Monoclinic LiCuClBr from first principles

LiCuClBr was modelled from Cu2ClBr (Pmc21; itself made from CuCl by substitution) by making a 1 + 1 superlattice of Cu and Li (001) planes ({0001} on the underlying hexagonal axes).

The geometry is from PBEsol (VASP, 520 eV cutoff) under symmetry constraints. Single-point runs followed with the hybrid HSE06 (PySCF). Values from the machine-learned potential PET-OMat-S follow a separate relaxation.

Computing times, on virtual CPUs of a shared server
Method | k-points | One run
PBEsol (VASP) | 7×4×4 | not given
rSCAN (VASP) | 7×4×4 | not given
HSE06 (PySCF) | 4×3×2 | 3.3 h on 1 CPU
PET-OMat-S | n/a | under 1 s on 1 CPU
One run is the wall time to compute the 8-atom cell from scratch, at fixed geometry with those k-points, plus any analysis of its bands, orbitals and charges, which differs between methods.

The formation energy's elemental references include the Br2 molecule.

The crystal is monoclinic (Pm). Its primitive cell in extended XYZ format, in Å:
8
Lattice="-3.9135 0 0 0 -0.0125 -6.3634 0 -6.7545 -0.0135" pbc="T T T"
Cl -1.957 -5.629 -3.118
Cl -1.957 -1.104 -0.039
Li -1.957 -5.74 -5.476
Li 0 -2.179 -5.707
Cu 0 -4.585 -2.46
Cu -1.957 -1.046 -2.335
Br 0 -4.54 -0.032
Br 0 -2.239 -3.159

Li has 2 Br at 2.47 to 2.55 and 2 Cl at 2.33 to 2.36 Å; Cu has 2 Br at 2.43 to 2.45 and 2 Cl at 2.30 to 2.31 Å.

Property | Method and value
Band gap (eV) | PBEsol gives 1.36, HSE06 gives 2.56
Formation energy (eV/atom) | PBEsol gives −1.061, PET-OMat-S gives −1.130
Volume per atom (Å³) | PBEsol gives 21.03, PET-OMat-S gives 22.10
Mean static permittivity | PBEsol gives 5.9
Bulk modulus (GPa) | PBEsol gives 36, PET-OMat-S gives 32
Harmonic-mean electron mass (m_e) | PBEsol gives 0.280

In PBEsol the gap is direct; the valence edge is mainly Cu d.

At 0 K, PBEsol finds no imaginary vibration at the zone centre.